Orthorhombic Eu2Pd7P4 from first principles

The starting structure is that of Eu2Ni7P4 (Pmn21), with Ni replaced by Pd.

VASP relaxed the atoms and the lattice in PBE+U, with PBE PAW potentials (P, Pd, Eu), a 520 eV cutoff, Gaussian smearing of 0.1 eV, U = 6 eV on Eu f and 7×3×3 k-points along the computed cell's own vectors. The spins are collinear and spin–orbit coupling is left out, so no moment has an orbital part. An atom's moment is the part within a sphere round it, so the atoms' moments needn't add up to the cell's. In a test, a search of spin orders like the one below ended with antiparallel spins for three in four known antiferromagnets, and with parallel ones for seven in eight ferromagnets.

Computing times, on virtual CPUs of a shared Intel Xeon server
Method | k-points | Work | Runs | Total CPU time
PBE+U (VASP) | 7×3×3 | 1 cell of 26 atoms, relaxed | 8 | 42 h
A total includes any relaxation, mostly from another method's geometry, and further runs for band edges, spin states, other properties or references, whose cells and meshes can differ.

The PBE+U formation energy is against the pure elements, each relaxed by the same method, and has no fitted corrections. In a test on known compounds, such values lay typically 0.05 eV per atom from measured enthalpies, and over 0.18 in one case of ten. It doesn't show whether the crystal is stable against other compounds.

The crystal is orthorhombic (Pmn21). Its 26-atom cell in JSON:
{"lattice_angstrom": [[4.0616, 0.0, 0.0], [0.0, 9.93, 0.0], [0.0, 0.0, 11.1982]], "species": ["P", "P", "P", "P", "P", "P", "P", "P", "Pd", "Pd", "Pd", "Pd", "Pd", "Pd", "Pd", "Pd", "Pd", "Pd", "Pd", "Pd", "Pd", "Pd", "Eu", "Eu", "Eu", "Eu"], "fractional": [[0.0, 0.6907, 0.1981], [0.5, 0.3093, 0.6981], [0.0, 0.0166, 0.4528], [0.5, 0.9834, 0.9528], [0.0, 0.3235, 0.0253], [0.5, 0.6765, 0.5253], [0.0, 0.6583, 0.8364], [0.5, 0.3417, 0.3364], [0.0, 0.7732, 0.3982], [0.5, 0.2268, 0.8982], [0.0, 0.7435, 0.6439], [0.5, 0.2565, 0.1439], [0.0, 0.8123, 0.0066], [0.5, 0.1877, 0.5066], [0.0, 0.4484, 0.2107], [0.5, 0.5516, 0.7107], [0.0, 0.4087, 0.826], [0.5, 0.5913, 0.326], [0.0, 0.1952, 0.3207], [0.5, 0.8048, 0.8207], [0.0, 0.0901, 0.0366], [0.5, 0.9099, 0.5366], [0.0, 0.438, 0.5193], [0.5, 0.562, 0.0193], [0.0, 0.0627, 0.7302], [0.5, 0.9373, 0.2302]]}

Spin moments in μB, in the same order of atoms:
PBE+U: 0.00 0.00 0.00 0.00 0.01 −0.01 0.01 −0.01 0.00 0.00 0.00 0.00 0.00 0.00 0.00 0.00 0.00 0.00 0.00 0.00 0.00 0.00 6.68 −6.68 −6.71 6.71

Property | Method and value
Net spin moment of the 26-atom cell | PBE+U gives 0.00 μB
Formation energy | PBE+U gives −0.775 eV/atom
Volume | PBE+U gives 17.37 Å³ per atom

In PBE+U the state given has antiparallel spins that cancel, and no gap or one of under 0.1 eV. Its spins started with sizes of 7 μB on Eu. The crystal was first relaxed from a start with parallel spins, and two other patterns of signs were then tried at that geometry. The lower lay 1 meV per atom of Eu below the first state, so it was relaxed in its turn and is the one given. The first had parallel spins, with a net moment of 28.11 μB for this cell. So small a difference leaves the true order open. The relaxation kept the symmetry of the atoms and their starting spins. Any distortions of under 0.02 Å were then averaged out.